Relaxed structures: Y4FeRuCo2

Biaxial strain was applied to Y4FeRuCo2 in the (010) plane. Positive strain is tensile. Indices refer to the conventional cell of the ordered crystal (Pm). The atoms and the rest of the lattice relaxed, so that the only stress is the imposed one.

Y4FeRuCo2 (Pm), spin-polarized, relaxed in PBEsol:
{"group": "Pm", "cell": {"a": 5.43, "b": 3.887, "c": 7.976, "beta": 106.63}, "sites": [["Co", "1a", 0.3277, 0, 0.723], ["Co", "1b", 0.6605, 0.5, 0.2827], ["Fe", "1b", 0.1732, 0.5, 0.7741], ["Ru", "1a", 0.8362, 0, 0.222], ["Y", "1a", 0.2811, 0, 0.0707], ["Y", "1a", 0.7833, 0, 0.5742], ["Y", "1b", 0.2214, 0.5, 0.4278], ["Y", "1b", 0.7165, 0.5, 0.9254]]}

Y4FeRuCo2 (Pm), spin-polarized, relaxed in HSE06 (doubtful):
{"group": "Pm", "cell": {"a": 5.789, "b": 4.078, "c": 8.145, "beta": 110.52}, "sites": [["Co", "1a", 0.3073, 0, 0.7236], ["Co", "1b", 0.6689, 0.5, 0.2766], ["Fe", "1b", 0.1544, 0.5, 0.7812], ["Ru", "1a", 0.8606, 0, 0.219], ["Y", "1a", 0.2941, 0, 0.0806], ["Y", "1a", 0.784, 0, 0.5615], ["Y", "1b", 0.2068, 0.5, 0.4225], ["Y", "1b", 0.7238, 0.5, 0.9349]]}

Y4FeRuCo2 (Pm), -0.75% biaxial strain in the (010) plane, spin-polarized, relaxed in PBEsol:
{"group": "Pm", "cell": {"a": 5.389, "b": 3.916, "c": 7.917, "beta": 106.62}, "sites": [["Co", "1a", 0.3274, 0, 0.723], ["Co", "1b", 0.6611, 0.5, 0.2826], ["Fe", "1b", 0.1735, 0.5, 0.7739], ["Ru", "1a", 0.8356, 0, 0.2224], ["Y", "1a", 0.2804, 0, 0.0702], ["Y", "1a", 0.7832, 0, 0.575], ["Y", "1b", 0.222, 0.5, 0.4276], ["Y", "1b", 0.7168, 0.5, 0.9253]]}

Y4FeRuCo2 (Pm), -0.75% biaxial strain in the (010) plane, spin-polarized, relaxed in HSE06 (doubtful):
{"group": "Pm", "cell": {"a": 5.758, "b": 4.111, "c": 8.087, "beta": 110.78}, "sites": [["Co", "1a", 0.3076, 0, 0.7224], ["Co", "1b", 0.6666, 0.5, 0.276], ["Fe", "1b", 0.1558, 0.5, 0.7813], ["Ru", "1a", 0.8599, 0, 0.2204], ["Y", "1a", 0.2935, 0, 0.0801], ["Y", "1a", 0.7843, 0, 0.5624], ["Y", "1b", 0.2067, 0.5, 0.4221], ["Y", "1b", 0.7255, 0.5, 0.9353]]}

Y4FeRuCo2 (Pm), +0.75% biaxial strain in the (010) plane, spin-polarized, relaxed in PBEsol:
{"group": "Pm", "cell": {"a": 5.471, "b": 3.86, "c": 8.036, "beta": 106.62}, "sites": [["Co", "1a", 0.3281, 0, 0.723], ["Co", "1b", 0.6599, 0.5, 0.2829], ["Fe", "1b", 0.1728, 0.5, 0.7743], ["Ru", "1a", 0.8368, 0, 0.2217], ["Y", "1a", 0.2815, 0, 0.071], ["Y", "1a", 0.7838, 0, 0.5736], ["Y", "1b", 0.221, 0.5, 0.428], ["Y", "1b", 0.716, 0.5, 0.9255]]}

Y4FeRuCo2 (Pm), +1.5% biaxial strain in the (010) plane, spin-polarized, relaxed in PBEsol:
{"group": "Pm", "cell": {"a": 5.511, "b": 3.833, "c": 8.096, "beta": 106.62}, "sites": [["Co", "1a", 0.3285, 0, 0.7229], ["Co", "1b", 0.6593, 0.5, 0.2831], ["Fe", "1b", 0.1723, 0.5, 0.7745], ["Ru", "1a", 0.8375, 0, 0.2214], ["Y", "1a", 0.282, 0, 0.0713], ["Y", "1a", 0.7842, 0, 0.573], ["Y", "1b", 0.2206, 0.5, 0.4282], ["Y", "1b", 0.7155, 0.5, 0.9256]]}

Y4FeRuCo2 (Pm), +1.5% biaxial strain in the (010) plane, other dimensions held, spin-polarized, relaxed in PBEsol:
{"group": "Pm", "cell": {"a": 5.511, "b": 3.887, "c": 8.096, "beta": 106.62}, "sites": [["Co", "1a", 0.3259, 0, 0.7235], ["Co", "1b", 0.6632, 0.5, 0.2816], ["Fe", "1b", 0.1743, 0.5, 0.7739], ["Ru", "1a", 0.8343, 0, 0.2228], ["Y", "1a", 0.2816, 0, 0.0704], ["Y", "1a", 0.7859, 0, 0.5735], ["Y", "1b", 0.2205, 0.5, 0.4285], ["Y", "1b", 0.7144, 0.5, 0.9257]]}
